Relaxed structures: Ca3MgAg2

In Ca3MgAg2, a fraction x of the Ag atoms was replaced by Cu. Every composition used one cell of 12 atoms with 4 of these sites, and the atoms and the lattice relaxed.

Ca3MgAg2 (P4/mmm), relaxed in r2SCAN (our DFT code):
{"group": "P4/mmm", "cell": {"a": 3.692, "c": 11.921}, "sites": [["Ag", "2h", 0.5, 0.5, 0.1574], ["Ca", "1a", 0, 0, 0], ["Ca", "2g", 0, 0, 0.3093], ["Mg", "1d", 0.5, 0.5, 0.5]]}

Ca3MgAg2 (P4/mmm), relaxed in PBEsol (our DFT code):
{"group": "P4/mmm", "cell": {"a": 3.66, "c": 11.692}, "sites": [["Ag", "2h", 0.5, 0.5, 0.1573], ["Ca", "1a", 0, 0, 0], ["Ca", "2g", 0, 0, 0.3092], ["Mg", "1d", 0.5, 0.5, 0.5]]}

Ca3MgAg2 (P4/mmm), relaxed in BEEF-vdW (VASP):
{"group": "P4/mmm", "cell": {"a": 3.789, "c": 11.853}, "sites": [["Ag", "2h", 0.5, 0.5, 0.1616], ["Ca", "1a", 0, 0, 0], ["Ca", "2g", 0, 0, 0.3177], ["Mg", "1d", 0.5, 0.5, 0.5]]}

Ca3MgAg2 (P4/mmm), relaxed in r2SCAN+SOC (our DFT code):
{"group": "P4/mmm", "cell": {"a": 3.693, "c": 11.901}, "sites": [["Ag", "2h", 0.5, 0.5, 0.1575], ["Ca", "1a", 0, 0, 0], ["Ca", "2g", 0, 0, 0.3093], ["Mg", "1d", 0.5, 0.5, 0.5]]}

Ca3MgAg2 (P4/mmm), relaxed in HSE06 (our DFT code):
{"group": "P4/mmm", "cell": {"a": 3.748, "c": 12.016}, "sites": [["Ag", "2h", 0.5, 0.5, 0.1594], ["Ca", "1a", 0, 0, 0], ["Ca", "2g", 0, 0, 0.3132], ["Mg", "1d", 0.5, 0.5, 0.5]]}

Ca3MgAg2 (P4/mmm), relaxed in LDA (CP2K):
{"group": "P4/mmm", "cell": {"a": 3.587, "c": 11.7}, "sites": [["Ag", "2h", 0.5, 0.5, 0.1541], ["Ca", "1a", 0, 0, 0], ["Ca", "2g", 0, 0, 0.3056], ["Mg", "1d", 0.5, 0.5, 0.5]]}

Ca6Mg2CuAg3 (I4mm), relaxed in PBEsol (our DFT code):
{"group": "I4mm", "cell": {"a": 5.108, "c": 23.642}, "sites": [["Ag", "2a", 0, 0, 0.4232], ["Ag", "2a", 0, 0, 0.5777], ["Ag", "2a", 0, 0, 0.923], ["Ca", "4b", 0, 0.5, 0.0019], ["Ca", "4b", 0, 0.5, 0.1513], ["Ca", "4b", 0, 0.5, 0.3467], ["Cu", "2a", 0, 0, 0.0784], ["Mg", "2a", 0, 0, 0.2489], ["Mg", "2a", 0, 0, 0.749]]}

Ca6Mg2CuAg3 (I4mm), relaxed in BEEF-vdW (VASP):
{"group": "I4mm", "cell": {"a": 5.299, "c": 23.795}, "sites": [["Ag", "2a", 0, 0, 0.4208], ["Ag", "2a", 0, 0, 0.5801], ["Ag", "2a", 0, 0, 0.9208], ["Ca", "4b", 0, 0.5, 0.002], ["Ca", "4b", 0, 0.5, 0.156], ["Ca", "4b", 0, 0.5, 0.3419], ["Cu", "2a", 0, 0, 0.0808], ["Mg", "2a", 0, 0, 0.2488], ["Mg", "2a", 0, 0, 0.749]]}

Ca6Mg2CuAg3 (I4mm), relaxed in r2SCAN+SOC (our DFT code):
{"group": "I4mm", "cell": {"a": 5.15, "c": 24.093}, "sites": [["Ag", "2a", 0, 0, 0.4231], ["Ag", "2a", 0, 0, 0.5777], ["Ag", "2a", 0, 0, 0.9231], ["Ca", "4b", 0, 0.5, 0.002], ["Ca", "4b", 0, 0.5, 0.1512], ["Ca", "4b", 0, 0.5, 0.3468], ["Cu", "2a", 0, 0, 0.0782], ["Mg", "2a", 0, 0, 0.2489], ["Mg", "2a", 0, 0, 0.7491]]}

Ca3MgCuAg (I4/mmm), relaxed in PBEsol (our DFT code):
{"group": "I4/mmm", "cell": {"a": 5.049, "c": 23.793}, "sites": [["Ag", "4e", 0, 0, 0.1739], ["Ca", "4d", 0, 0.5, 0.25], ["Ca", "8g", 0, 0.5, 0.0998], ["Cu", "4e", 0, 0, 0.3265], ["Mg", "2a", 0, 0, 0], ["Mg", "2b", 0, 0, 0.5]]}

Ca3MgCuAg (I4/mmm), relaxed in BEEF-vdW (VASP):
{"group": "I4/mmm", "cell": {"a": 5.24, "c": 23.891}, "sites": [["Ag", "4e", 0, 0, 0.1716], ["Ca", "4d", 0, 0.5, 0.25], ["Ca", "8g", 0, 0.5, 0.0953], ["Cu", "4e", 0, 0, 0.3289], ["Mg", "2a", 0, 0, 0], ["Mg", "2b", 0, 0, 0.5]]}

Ca3MgCuAg (I4/mmm), relaxed in r2SCAN+SOC (our DFT code):
{"group": "I4/mmm", "cell": {"a": 5.095, "c": 24.188}, "sites": [["Ag", "4e", 0, 0, 0.1739], ["Ca", "4d", 0, 0.5, 0.25], ["Ca", "8g", 0, 0.5, 0.0998], ["Cu", "4e", 0, 0, 0.3266], ["Mg", "2a", 0, 0, 0], ["Mg", "2b", 0, 0, 0.5]]}

Ca3MgCuAg (I4/mmm), relaxed in HSE06 (our DFT code):
{"group": "I4/mmm", "cell": {"a": 5.193, "c": 24.329}, "sites": [["Ag", "4e", 0, 0, 0.1725], ["Ca", "4d", 0, 0.5, 0.25], ["Ca", "8g", 0, 0.5, 0.0973], ["Cu", "4e", 0, 0, 0.3277], ["Mg", "2a", 0, 0, 0], ["Mg", "2b", 0, 0, 0.5]]}

Ca3MgCuAg (I4/mmm), relaxed in LDA (CP2K):
{"group": "I4/mmm", "cell": {"a": 4.981, "c": 23.547}, "sites": [["Ag", "4e", 0, 0, 0.1746], ["Ca", "4d", 0, 0.5, 0.25], ["Ca", "8g", 0, 0.5, 0.1006], ["Cu", "4e", 0, 0, 0.3253], ["Mg", "2a", 0, 0, 0], ["Mg", "2b", 0, 0, 0.5]]}

Ca6Mg2Cu3Ag (I4mm), relaxed in PBEsol (our DFT code):
{"group": "I4mm", "cell": {"a": 4.992, "c": 23.829}, "sites": [["Ag", "2a", 0, 0, 0.9255], ["Ca", "4b", 0, 0.5, 0.0022], ["Ca", "4b", 0, 0.5, 0.1473], ["Ca", "4b", 0, 0.5, 0.3505], ["Cu", "2a", 0, 0, 0.0758], ["Cu", "2a", 0, 0, 0.4248], ["Cu", "2a", 0, 0, 0.576], ["Mg", "2a", 0, 0, 0.249], ["Mg", "2a", 0, 0, 0.7488]]}

Ca6Mg2Cu3Ag (I4mm), relaxed in BEEF-vdW (VASP):
{"group": "I4mm", "cell": {"a": 5.167, "c": 24.061}, "sites": [["Ag", "2a", 0, 0, 0.9236], ["Ca", "4b", 0, 0.5, 0.0023], ["Ca", "4b", 0, 0.5, 0.1511], ["Ca", "4b", 0, 0.5, 0.3466], ["Cu", "2a", 0, 0, 0.0779], ["Cu", "2a", 0, 0, 0.4231], ["Cu", "2a", 0, 0, 0.578], ["Mg", "2a", 0, 0, 0.2488], ["Mg", "2a", 0, 0, 0.7487]]}

Ca6Mg2Cu3Ag (I4mm), relaxed in r2SCAN+SOC (our DFT code):
{"group": "I4mm", "cell": {"a": 5.042, "c": 24.174}, "sites": [["Ag", "2a", 0, 0, 0.9254], ["Ca", "4b", 0, 0.5, 0.0022], ["Ca", "4b", 0, 0.5, 0.1474], ["Ca", "4b", 0, 0.5, 0.3504], ["Cu", "2a", 0, 0, 0.0759], ["Cu", "2a", 0, 0, 0.4247], ["Cu", "2a", 0, 0, 0.576], ["Mg", "2a", 0, 0, 0.249], ["Mg", "2a", 0, 0, 0.7489]]}

Ca3MgCu2 (P4/mmm), relaxed in r2SCAN (our DFT code):
{"group": "P4/mmm", "cell": {"a": 3.533, "c": 12.038}, "sites": [["Ca", "1a", 0, 0, 0], ["Ca", "2g", 0, 0, 0.2936], ["Cu", "2h", 0.5, 0.5, 0.1491], ["Mg", "1d", 0.5, 0.5, 0.5]]}

Ca3MgCu2 (P4/mmm), relaxed in PBEsol (our DFT code):
{"group": "P4/mmm", "cell": {"a": 3.497, "c": 11.875}, "sites": [["Ca", "1a", 0, 0, 0], ["Ca", "2g", 0, 0, 0.2933], ["Cu", "2h", 0.5, 0.5, 0.1487], ["Mg", "1d", 0.5, 0.5, 0.5]]}

Ca3MgCu2 (P4/mmm), relaxed in BEEF-vdW (VASP):
{"group": "P4/mmm", "cell": {"a": 3.612, "c": 12.03}, "sites": [["Ca", "1a", 0, 0, 0], ["Ca", "2g", 0, 0, 0.3], ["Cu", "2h", 0.5, 0.5, 0.152], ["Mg", "1d", 0.5, 0.5, 0.5]]}

Ca3MgCu2 (P4/mmm), relaxed in r2SCAN+SOC (our DFT code):
{"group": "P4/mmm", "cell": {"a": 3.534, "c": 12.038}, "sites": [["Ca", "1a", 0, 0, 0], ["Ca", "2g", 0, 0, 0.2936], ["Cu", "2h", 0.5, 0.5, 0.1491], ["Mg", "1d", 0.5, 0.5, 0.5]]}

Ca3MgCu2 (P4/mmm), relaxed in HSE06 (our DFT code):
{"group": "P4/mmm", "cell": {"a": 3.606, "c": 12.141}, "sites": [["Ca", "1a", 0, 0, 0], ["Ca", "2g", 0, 0, 0.299], ["Cu", "2h", 0.5, 0.5, 0.1517], ["Mg", "1d", 0.5, 0.5, 0.5]]}

Ca3MgCu2 (P4/mmm), relaxed in LDA (CP2K):
{"group": "P4/mmm", "cell": {"a": 3.465, "c": 11.752}, "sites": [["Ca", "1a", 0, 0, 0], ["Ca", "2g", 0, 0, 0.2924], ["Cu", "2h", 0.5, 0.5, 0.1475], ["Mg", "1d", 0.5, 0.5, 0.5]]}
